Relaxed structures: CdZnTe2

A uniaxial stress strained CdZnTe2 along [100]. Positive strain is tensile. Indices refer to the conventional cell of the ordered crystal (P-4m2). On the cubic axes of the simpler crystal in which Zn and Cd aren't told apart, [100] is of the type <110>. The atoms and the rest of the lattice relaxed, so that the only stress is the imposed one.

CdZnTe2 (P-4m2), relaxed in PBE (CP2K):
{"group": "P-4m2", "cell": {"a": 4.53, "c": 6.472}, "sites": [["Cd", "1b", 0.5, 0.5, 0], ["Te", "2g", 0, 0.5, 0.2702], ["Zn", "1d", 0, 0, 0.5]]}

CdZnTe2 (P-4m2), -0.5% uniaxial strain along [100], relaxed in PBEsol (VASP):
{"group": "Pmm2", "cell": {"a": 4.404, "b": 4.427, "c": 6.34}, "sites": [["Cd", "1d", 0.5, 0.5, 0.9995], ["Te", "1b", 0, 0.5, 0.2705], ["Te", "1c", 0.5, 0, 0.7304], ["Zn", "1a", 0, 0, 0.4996]]}

CdZnTe2 (P-4m2), -0.5% uniaxial strain along [100], relaxed in PBE (CP2K):
{"group": "Pmm2", "cell": {"a": 4.508, "b": 4.535, "c": 6.487}, "sites": [["Cd", "1d", 0.5, 0.5, 0], ["Te", "1b", 0, 0.5, 0.2711], ["Te", "1c", 0.5, 0, 0.7307], ["Zn", "1a", 0, 0, 0.4982]]}

CdZnTe2 (P-4m2), -1% uniaxial strain along [100], relaxed in PBEsol (VASP):
{"group": "Pmm2", "cell": {"a": 4.382, "b": 4.428, "c": 6.359}, "sites": [["Cd", "1d", 0.5, 0.5, 0.9989], ["Te", "1b", 0, 0.5, 0.271], ["Te", "1c", 0.5, 0, 0.7309], ["Zn", "1a", 0, 0, 0.4992]]}

CdZnTe2 (P-4m2), -1% uniaxial strain along [100], relaxed in PBE (CP2K):
{"group": "Pmm2", "cell": {"a": 4.485, "b": 4.536, "c": 6.505}, "sites": [["Cd", "1d", 0.5, 0.5, 0.9996], ["Te", "1b", 0, 0.5, 0.2715], ["Te", "1c", 0.5, 0, 0.7312], ["Zn", "1a", 0, 0, 0.4977]]}

CdZnTe2 (P-4m2), -1.5% uniaxial strain along [100], relaxed in PBEsol (VASP):
{"group": "Pmm2", "cell": {"a": 4.36, "b": 4.428, "c": 6.377}, "sites": [["Cd", "1d", 0.5, 0.5, 0.9984], ["Te", "1b", 0, 0.5, 0.2714], ["Te", "1c", 0.5, 0, 0.7314], ["Zn", "1a", 0, 0, 0.4987]]}

CdZnTe2 (P-4m2), -1.5% uniaxial strain along [100], relaxed in r2SCAN (GPAW):
{"group": "Pmm2", "cell": {"a": 4.38, "b": 4.449, "c": 6.426}, "sites": [["Cd", "1d", 0.5, 0.5, 0.9984], ["Te", "1b", 0, 0.5, 0.2717], ["Te", "1c", 0.5, 0, 0.731], ["Zn", "1a", 0, 0, 0.4989]]}

CdZnTe2 (P-4m2), -1.5% uniaxial strain along [100], relaxed in PBE (CP2K):
{"group": "Pmm2", "cell": {"a": 4.462, "b": 4.539, "c": 6.521}, "sites": [["Cd", "1d", 0.5, 0.5, 0.9994], ["Te", "1b", 0, 0.5, 0.2722], ["Te", "1c", 0.5, 0, 0.7318], ["Zn", "1a", 0, 0, 0.4966]]}

CdZnTe2 (P-4m2), -1.5% uniaxial strain along [100], other dimensions held, relaxed in PBEsol (VASP):
{"group": "Pmm2", "cell": {"a": 4.36, "b": 4.427, "c": 6.321}, "sites": [["Cd", "1d", 0.5, 0.5, 0.9984], ["Te", "1b", 0, 0.5, 0.2716], ["Te", "1c", 0.5, 0, 0.7313], ["Zn", "1a", 0, 0, 0.4987]]}

CdZnTe2 (P-4m2), -1.5% uniaxial strain along [100], other dimensions held, relaxed in PBE (CP2K):
{"group": "Pmm2", "cell": {"a": 4.462, "b": 4.53, "c": 6.472}, "sites": [["Cd", "1d", 0.5, 0.5, 0.9994], ["Te", "1b", 0, 0.5, 0.2722], ["Te", "1c", 0.5, 0, 0.7316], ["Zn", "1a", 0, 0, 0.4968]]}
